Relaxed structures: CaZn2Sb2

In CaZn2Sb2, every Ca atom was replaced by Sr or Cd. Each began in the structure of CaZn2Sb2, and the atoms and the lattice relaxed within its symmetry.

CaZn2Sb2 (P-3m1), relaxed in PBE+D3(BJ) (CP2K):
{"group": "P-3m1", "cell": {"a": 4.431, "c": 7.343}, "sites": [["Ca", "1a", 0, 0, 0], ["Sb", "2d", "1/3", "2/3", 0.2531], ["Zn", "2d", "1/3", "2/3", 0.6305]]}

SrZn2Sb2 (P-3m1), relaxed in PBE+D3(BJ) (CP2K):
{"group": "P-3m1", "cell": {"a": 4.503, "c": 7.634}, "sites": [["Sb", "2d", "1/3", "2/3", 0.2681], ["Sr", "1a", 0, 0, 0], ["Zn", "2d", "1/3", "2/3", 0.6334]]}

CdZn2Sb2 (P-3m1), relaxed in PBE+D3(BJ) (CP2K):
{"group": "P-3m1", "cell": {"a": 4.297, "c": 7.44}, "sites": [["Cd", "1a", 0, 0, 0], ["Sb", "2d", "1/3", "2/3", 0.2373], ["Zn", "2d", "1/3", "2/3", 0.607]]}

SrZn2Sb2 (P-3m1), held on the lattice of CaZn2Sb2, relaxed in PBEsol (VASP):
{"group": "P-3m1", "cell": {"a": 4.418, "c": 7.342}, "sites": [["Sb", "2d", "1/3", "2/3", 0.2662], ["Sr", "1a", 0, 0, 0], ["Zn", "2d", "1/3", "2/3", 0.6371]]}

SrZn2Sb2 (P-3m1), held on the lattice of CaZn2Sb2, relaxed in PBE+D3(BJ) (CP2K):
{"group": "P-3m1", "cell": {"a": 4.431, "c": 7.345}, "sites": [["Sb", "2d", "1/3", "2/3", 0.2643], ["Sr", "1a", 0, 0, 0], ["Zn", "2d", "1/3", "2/3", 0.6365]]}
